Relaxed structures: Y2Ni3AlGe4

In Y2Ni3AlGe4, every Al atom was replaced by In, Sn or Tl. Each began in the structure of Y2Ni3AlGe4, and the atoms and the lattice relaxed within its symmetry.

Y2Ni3AlGe4 (P-4m2), relaxed in PBEsol:
{"group": "P-4m2", "cell": {"a": 3.969, "c": 10.184}, "sites": [["Al", "1b", 0.5, 0.5, 0], ["Ge", "1c", 0.5, 0.5, 0.5], ["Ge", "1d", 0, 0, 0.5], ["Ge", "2g", 0, 0.5, 0.8508], ["Ni", "1a", 0, 0, 0], ["Ni", "2g", 0, 0.5, 0.625], ["Y", "2g", 0, 0.5, 0.2601]]}

Y2Ni3AlGe4 (P-4m2), relaxed in r2SCAN+rVV10:
{"group": "P-4m2", "cell": {"a": 3.982, "c": 10.194}, "sites": [["Al", "1b", 0.5, 0.5, 0], ["Ge", "1c", 0.5, 0.5, 0.5], ["Ge", "1d", 0, 0, 0.5], ["Ge", "2g", 0, 0.5, 0.8511], ["Ni", "1a", 0, 0, 0], ["Ni", "2g", 0, 0.5, 0.6243], ["Y", "2g", 0, 0.5, 0.2607]]}

Y2Ni3AlGe4 (P-4m2), relaxed in HSE06:
{"group": "P-4m2", "cell": {"a": 3.986, "c": 10.236}, "sites": [["Al", "1b", 0.5, 0.5, 0], ["Ge", "1c", 0.5, 0.5, 0.5], ["Ge", "1d", 0, 0, 0.5], ["Ge", "2g", 0, 0.5, 0.8508], ["Ni", "1a", 0, 0, 0], ["Ni", "2g", 0, 0.5, 0.6237], ["Y", "2g", 0, 0.5, 0.2604]]}

Y2Ni3InGe4 (P-4m2), relaxed in PBEsol:
{"group": "P-4m2", "cell": {"a": 4.045, "c": 10.263}, "sites": [["Ge", "1c", 0.5, 0.5, 0.5], ["Ge", "1d", 0, 0, 0.5], ["Ge", "2g", 0, 0.5, 0.8393], ["In", "1b", 0.5, 0.5, 0], ["Ni", "1a", 0, 0, 0], ["Ni", "2g", 0, 0.5, 0.6176], ["Y", "2g", 0, 0.5, 0.2679]]}

Y2Ni3InGe4 (P-4m2), relaxed in r2SCAN+rVV10:
{"group": "P-4m2", "cell": {"a": 4.058, "c": 10.288}, "sites": [["Ge", "1c", 0.5, 0.5, 0.5], ["Ge", "1d", 0, 0, 0.5], ["Ge", "2g", 0, 0.5, 0.8394], ["In", "1b", 0.5, 0.5, 0], ["Ni", "1a", 0, 0, 0], ["Ni", "2g", 0, 0.5, 0.6171], ["Y", "2g", 0, 0.5, 0.2685]]}

Y2Ni3InGe4 (P-4m2), relaxed in HSE06:
{"group": "P-4m2", "cell": {"a": 4.069, "c": 10.304}, "sites": [["Ge", "1c", 0.5, 0.5, 0.5], ["Ge", "1d", 0, 0, 0.5], ["Ge", "2g", 0, 0.5, 0.839], ["In", "1b", 0.5, 0.5, 0], ["Ni", "1a", 0, 0, 0], ["Ni", "2g", 0, 0.5, 0.6157], ["Y", "2g", 0, 0.5, 0.2686]]}

Y2Ni3SnGe4 (P-4m2), unstable to distortion according to a learned potential, relaxed in PBEsol:
{"group": "P-4m2", "cell": {"a": 4.039, "c": 10.373}, "sites": [["Ge", "1c", 0.5, 0.5, 0.5], ["Ge", "1d", 0, 0, 0.5], ["Ge", "2g", 0, 0.5, 0.8361], ["Ni", "1a", 0, 0, 0], ["Ni", "2g", 0, 0.5, 0.6184], ["Sn", "1b", 0.5, 0.5, 0], ["Y", "2g", 0, 0.5, 0.2698]]}

Y2Ni3SnGe4 (P-4m2), unstable to distortion according to a learned potential, relaxed in r2SCAN+rVV10:
{"group": "P-4m2", "cell": {"a": 4.043, "c": 10.426}, "sites": [["Ge", "1c", 0.5, 0.5, 0.5], ["Ge", "1d", 0, 0, 0.5], ["Ge", "2g", 0, 0.5, 0.8366], ["Ni", "1a", 0, 0, 0], ["Ni", "2g", 0, 0.5, 0.6191], ["Sn", "1b", 0.5, 0.5, 0], ["Y", "2g", 0, 0.5, 0.2709]]}

Y2Ni3SnGe4 (P-4m2), unstable to distortion according to a learned potential, relaxed in HSE06:
{"group": "P-4m2", "cell": {"a": 4.02, "c": 10.577}, "sites": [["Ge", "1c", 0.5, 0.5, 0.5], ["Ge", "1d", 0, 0, 0.5], ["Ge", "2g", 0, 0.5, 0.8373], ["Ni", "1a", 0, 0, 0], ["Ni", "2g", 0, 0.5, 0.6212], ["Sn", "1b", 0.5, 0.5, 0], ["Y", "2g", 0, 0.5, 0.269]]}

Y2Ni3TlGe4 (P-4m2), relaxed in PBEsol:
{"group": "P-4m2", "cell": {"a": 4.082, "c": 10.235}, "sites": [["Ge", "1c", 0.5, 0.5, 0.5], ["Ge", "1d", 0, 0, 0.5], ["Ge", "2g", 0, 0.5, 0.8359], ["Ni", "1a", 0, 0, 0], ["Ni", "2g", 0, 0.5, 0.6148], ["Tl", "1b", 0.5, 0.5, 0], ["Y", "2g", 0, 0.5, 0.2695]]}

Y2Ni3TlGe4 (P-4m2), relaxed in r2SCAN+rVV10:
{"group": "P-4m2", "cell": {"a": 4.093, "c": 10.261}, "sites": [["Ge", "1c", 0.5, 0.5, 0.5], ["Ge", "1d", 0, 0, 0.5], ["Ge", "2g", 0, 0.5, 0.836], ["Ni", "1a", 0, 0, 0], ["Ni", "2g", 0, 0.5, 0.6145], ["Tl", "1b", 0.5, 0.5, 0], ["Y", "2g", 0, 0.5, 0.2699]]}

Y2Ni3TlGe4 (P-4m2), relaxed in HSE06:
{"group": "P-4m2", "cell": {"a": 4.102, "c": 10.273}, "sites": [["Ge", "1c", 0.5, 0.5, 0.5], ["Ge", "1d", 0, 0, 0.5], ["Ge", "2g", 0, 0.5, 0.836], ["Ni", "1a", 0, 0, 0], ["Ni", "2g", 0, 0.5, 0.6131], ["Tl", "1b", 0.5, 0.5, 0], ["Y", "2g", 0, 0.5, 0.2694]]}

Y2Ni3SnGe4 (P-4m2), held on the lattice of Y2Ni3AlGe4, relaxed in r2SCAN:
{"group": "P-4m2", "cell": {"a": 3.995, "c": 10.222}, "sites": [["Ge", "1c", 0.5, 0.5, 0.5], ["Ge", "1d", 0, 0, 0.5], ["Ge", "2g", 0, 0.5, 0.8372], ["Ni", "1a", 0, 0, 0], ["Ni", "2g", 0, 0.5, 0.6188], ["Sn", "1b", 0.5, 0.5, 0], ["Y", "2g", 0, 0.5, 0.269]]}

Y2Ni3SnGe4 (P-4m2), held on the lattice of Y2Ni3AlGe4, relaxed in PBEsol:
{"group": "P-4m2", "cell": {"a": 3.969, "c": 10.184}, "sites": [["Ge", "1c", 0.5, 0.5, 0.5], ["Ge", "1d", 0, 0, 0.5], ["Ge", "2g", 0, 0.5, 0.8368], ["Ni", "1a", 0, 0, 0], ["Ni", "2g", 0, 0.5, 0.6189], ["Sn", "1b", 0.5, 0.5, 0], ["Y", "2g", 0, 0.5, 0.2674]]}

Y2Ni3SnGe4 (P-4m2), held on the lattice of Y2Ni3AlGe4, relaxed in r2SCAN+rVV10:
{"group": "P-4m2", "cell": {"a": 3.982, "c": 10.194}, "sites": [["Ge", "1c", 0.5, 0.5, 0.5], ["Ge", "1d", 0, 0, 0.5], ["Ge", "2g", 0, 0.5, 0.8373], ["Ni", "1a", 0, 0, 0], ["Ni", "2g", 0, 0.5, 0.6189], ["Sn", "1b", 0.5, 0.5, 0], ["Y", "2g", 0, 0.5, 0.2685]]}

Y2Ni3SnGe4 (P-4m2), held on the lattice of Y2Ni3AlGe4, relaxed in HSE06:
{"group": "P-4m2", "cell": {"a": 3.986, "c": 10.236}, "sites": [["Ge", "1c", 0.5, 0.5, 0.5], ["Ge", "1d", 0, 0, 0.5], ["Ge", "2g", 0, 0.5, 0.8374], ["Ni", "1a", 0, 0, 0], ["Ni", "2g", 0, 0.5, 0.6189], ["Sn", "1b", 0.5, 0.5, 0], ["Y", "2g", 0, 0.5, 0.2684]]}
